Relaxed structures: Ga5Al2P3Sb4

In Ga5Al2P3Sb4, every P atom was replaced by N or As. Each began in the structure of Ga5Al2P3Sb4, and the atoms and the lattice relaxed within its symmetry.

Ga5Al2P3Sb4 (R3m), relaxed in LDA (CP2K):
{"group": "R3m", "cell": {"a": 4.098, "c": 70.241}, "sites": [["Al", "3a", 0, 0, 0.8619], ["Al", "3a", 0, 0, 0.9989], ["Ga", "3a", 0, 0, 0.144], ["Ga", "3a", 0, 0, 0.2893], ["Ga", "3a", 0, 0, 0.4263], ["Ga", "3a", 0, 0, 0.5716], ["Ga", "3a", 0, 0, 0.7085], ["P", "3a", 0, 0, 0.0324], ["P", "3a", 0, 0, 0.3228], ["P", "3a", 0, 0, 0.8953], ["Sb", "3a", 0, 0, 0.181], ["Sb", "3a", 0, 0, 0.4634], ["Sb", "3a", 0, 0, 0.6088], ["Sb", "3a", 0, 0, 0.7459]]}

Ga5Al2As3Sb4 (R3m), relaxed in LDA (CP2K):
{"group": "R3m", "cell": {"a": 4.165, "c": 71.235}, "sites": [["Al", "3a", 0, 0, 0.0008], ["Al", "3a", 0, 0, 0.1398], ["As", "3a", 0, 0, 0.1055], ["As", "3a", 0, 0, 0.6776], ["As", "3a", 0, 0, 0.9665], ["Ga", "3a", 0, 0, 0.2895], ["Ga", "3a", 0, 0, 0.4284], ["Ga", "3a", 0, 0, 0.5729], ["Ga", "3a", 0, 0, 0.712], ["Ga", "3a", 0, 0, 0.8565], ["Sb", "3a", 0, 0, 0.2527], ["Sb", "3a", 0, 0, 0.3917], ["Sb", "3a", 0, 0, 0.5363], ["Sb", "3a", 0, 0, 0.8198]]}

Ga5Al2As3Sb4 (R3m), held on the lattice of Ga5Al2P3Sb4, relaxed in LDA (CP2K):
{"group": "R3m", "cell": {"a": 4.098, "c": 70.243}, "sites": [["Al", "3a", 0, 0, 0.0009], ["Al", "3a", 0, 0, 0.1397], ["As", "3a", 0, 0, 0.1054], ["As", "3a", 0, 0, 0.6775], ["As", "3a", 0, 0, 0.9665], ["Ga", "3a", 0, 0, 0.2896], ["Ga", "3a", 0, 0, 0.4284], ["Ga", "3a", 0, 0, 0.573], ["Ga", "3a", 0, 0, 0.7119], ["Ga", "3a", 0, 0, 0.8565], ["Sb", "3a", 0, 0, 0.2528], ["Sb", "3a", 0, 0, 0.3917], ["Sb", "3a", 0, 0, 0.5364], ["Sb", "3a", 0, 0, 0.8199]]}
